Relaxed structures: BaAl2Te4

Films of BaAl2Te4 with (100) faces were cut to different thicknesses. Each has the bulk's composition, and bare surfaces. Indices refer to the conventional cell of the ordered crystal (I422). The in-plane lattice was held at the bulk's, and all atoms relaxed.

BaAl2Te4 (I422), relaxed in PBEsol (GPAW):
{"group": "I422", "cell": {"a": 8.462, "c": 6.649}, "sites": [["Al", "4c", 0, 0.5, 0], ["Ba", "2a", 0, 0, 0], ["Te", "8j", 0.1711, 0.3289, 0.75]]}

The (100) surface of BaAl2Te4 (I422), 4.2 Å film, relaxed in PBEsol (GPAW):
7
Lattice="8.4623 0 0 0 6.649 0 0 0 15.8959" pbc="T T F"
Te 1.492 1.67 6.54
Te 6.97 4.979 6.54
Al 0 0 7.948
Al 0 3.325 7.948
Ba 4.231 3.325 7.948
Te 6.97 1.67 9.356
Te 1.492 4.979 9.356

The (100) surface of BaAl2Te4 (I422), 8.5 Å film, relaxed in PBEsol (GPAW):
14
Lattice="8.4623 0 0 0 6.649 0 0 0 20.1226" pbc="T T F"
Te 1.475 1.71 6.447
Te 6.987 4.939 6.447
Al 0 0 7.789
Al 0 3.325 7.891
Ba 4.231 3.325 8.073
Te 7.014 1.623 9.313
Te 1.448 5.026 9.313
Te 2.783 1.701 10.809
Te 5.679 4.948 10.809
Ba 0 0 12.049
Al 4.231 0 12.231
Al 4.231 3.325 12.334
Te 5.706 1.614 13.675
Te 2.756 5.035 13.675

The (100) surface of BaAl2Te4 (I422), 12.7 Å film, relaxed in PBEsol (GPAW):
21
Lattice="8.4623 0 0 0 6.649 0 0 0 24.3494" pbc="T T F"
Te 1.459 1.705 6.462
Te 7.003 4.944 6.462
Al 0 0 7.828
Al 0 3.325 7.919
Ba 4.231 3.325 8.028
Te 7.011 1.63 9.344
Te 1.451 5.019 9.344
Te 2.777 1.663 10.734
Te 5.685 4.986 10.734
Ba 0 0 12.175
Al 4.231 0 12.175
Al 4.231 3.325 12.175
Te 5.685 1.663 13.615
Te 2.777 4.986 13.615
Te 1.451 1.63 15.005
Te 7.011 5.019 15.005
Ba 4.231 3.325 16.321
Al 0 3.325 16.43
Al 0 0 16.522
Te 7.003 1.705 17.888
Te 1.459 4.944 17.888

The (100) surface of BaAl2Te4 (I422), 16.9 Å film, relaxed in PBEsol (GPAW):
28
Lattice="8.4623 0 0 0 6.649 0 0 0 28.5762" pbc="T T F"
Te 1.462 1.705 6.453
Te 7 4.944 6.453
Al 0 0 7.815
Al 0 3.325 7.908
Ba 4.231 3.325 8.028
Te 7.01 1.629 9.331
Te 1.452 5.02 9.331
Te 2.788 1.666 10.743
Te 5.674 4.983 10.743
Ba 0 0 12.143
Al 4.231 0 12.193
Al 4.231 3.325 12.199
Te 5.685 1.659 13.636
Te 2.777 4.99 13.636
Te 1.454 1.665 14.941
Te 7.008 4.984 14.941
Al 0 0 16.377
Al 0 3.325 16.383
Ba 4.231 3.325 16.434
Te 7.019 1.659 17.834
Te 1.443 4.99 17.834
Te 2.779 1.695 19.245
Te 5.683 4.954 19.245
Ba 0 0 20.548
Al 4.231 0 20.668
Al 4.231 3.325 20.761
Te 5.693 1.619 22.123
Te 2.769 5.03 22.123
